Computed properties of BaCa3La2Nb2O12 (Pm)

BaCa3La2Nb2O12 was built from Ba2BiNbO6 (P-1) by replacing Bi by La, then replacing 75% of the Ba by Ca in an ordered pattern.

Structure relaxed by HSE06 in the program VASP. Relaxed separately: r2SCAN (VASP).

Computing times, on virtual CPUs of a shared Intel Xeon server
Method | k-points | One run
HSE06 (VASP) | 2×2×2 | 9.9 min on 16 CPUs
r2SCAN (VASP) | 3×3×2 | 6.7 min on 2 CPUs
SCAN+rVV10 (VASP) | 3×3×2 | 15 min on 1 CPU
revM11 (VASP) | 2×2×1 | 6.2 min on 8 CPUs
One run is the wall time to compute the 20-atom cell from scratch, at fixed geometry with those k-points, plus any analysis of its bands, orbitals and charges, which differs between methods. Semilocal runs correct the energies, forces and stresses of HSE06 (VASP) for a coarse k-mesh, and a single run's time leaves them out.

A machine-learned potential finds that this structure, once disturbed, distorts and gains at least 24 meV per atom. The HSE06 k-mesh is coarse, which can put its gap about 0.1 eV off.

The crystal is monoclinic (Pm). Its primitive cell in POSCAR format:
BaCa3La2Nb2O12
1.0
2.9717 2.9592 4.22
3.0375 2.8663 -4.149
-6.0017 5.8516 0.123
O Nb Ca Ba La
12 2 3 1 2
Direct
0.5 0.3641 0.2202
0 0.9175 0.7202
0.5 0.6298 0.7835
0 0.1399 0.2798
0.7241 0.2654 0.9308
0.2264 0.7662 0.4247
0.2632 0.7166 0.076
0.7506 0.2085 0.5577
0.2759 0.2654 0.9308
0.7736 0.7662 0.4247
0.7368 0.7166 0.076
0.2494 0.2085 0.5577
0.5 0.4942 0.0067
0 0.0049 0.4962
0 0.5379 0.2489
0.5 0.0355 0.7484
0.5 0.9649 0.2599
0 0.4914 0.7516
0 0.006 0.0083
0.5 0.5006 0.4978

At 0 K, the machine-learned potential SevenNet-0+D3(BJ) finds it unstable, with imaginary vibration at the zone centre (down to 98i cm⁻¹).

Property | HSE06 | r2SCAN
Band gap (eV) | 4.71 | 3.65
Formation energy (eV/atom) | −3.137 | −3.305
Volume per atom (Å³) | 14.67 | 14.77
Harmonic-mean hole mass (m_e) | n/a | 4.95

In HSE06 the gap is indirect; the valence edge is mainly O p; the conduction edge is mainly Nb d. revM11 typically makes a semiconductor's gap 4.3 eV too wide. The hybrid revM11 in the program VASP disagrees on the band gap, giving 10.58 eV. mBJ in the program VASP has no result, as it failed a test of convergence.